CoNiP2 (P-3m1)

This crystal was derived from CoNiAs2 (P-3m1; itself made from NiAs by substitution) by replacing As by P.

The geometry is from PBE (420 eV cutoff) under symmetry constraints. Values from the machine-learned potential SevenNet-0 and r2SCAN follow a separate relaxation.

Computing times, on virtual CPUs of a shared Intel Xeon (Granite Rapids) server
Method | k-points | One run
PBE | 11×11×7 | 20 s on 1 CPU
r2SCAN | 11×11×7 | 56 s on 1 CPU
SevenNet-0 | n/a | under 1 s on 1 CPU
One run is the wall time to compute the 4-atom cell from scratch, at fixed geometry with those k-points, plus any analysis of its bands, orbitals and charges, which differs between methods.

A machine-learned potential finds that this structure, once disturbed, distorts and gains at least 37 meV per atom. The density of states is a broadened average over interpolated bands, and can be 20% or more from the value at the Fermi level itself. The properties listed below are for a state with no moment on Co or Ni. The formation energy's elemental references include orthorhombic P.

The crystal is trigonal (P-3m1). Its primitive cell in extended XYZ format, in Å:
4
Lattice="3.4114 0 0 -1.7057 2.9544 0 0 0 4.874" pbc="T T T"
Co 0 0 0
Ni 0 0 2.437
P 0 1.97 1.155
P 1.706 0.985 3.719

Property | PBE | SevenNet-0 | r2SCAN
Formation energy (eV/atom) | −0.456 | −0.517 | n/a
Volume per atom (Å³) | 12.28 | 11.96 | 12.03
Bulk modulus (GPa) | n/a | 212 | n/a
Density of states within 0.4 eV of E_F (states/eV per atom) | 0.59 | n/a | 0.54

It has no band gap in PBE, and the states at the Fermi level are mainly Co d and Ni d.

At 0 K, PBE finds no imaginary vibration at the zone centre, though SevenNet-0 finds it unstable, with imaginary vibration in a supercell of 32 atoms (down to 71i cm⁻¹).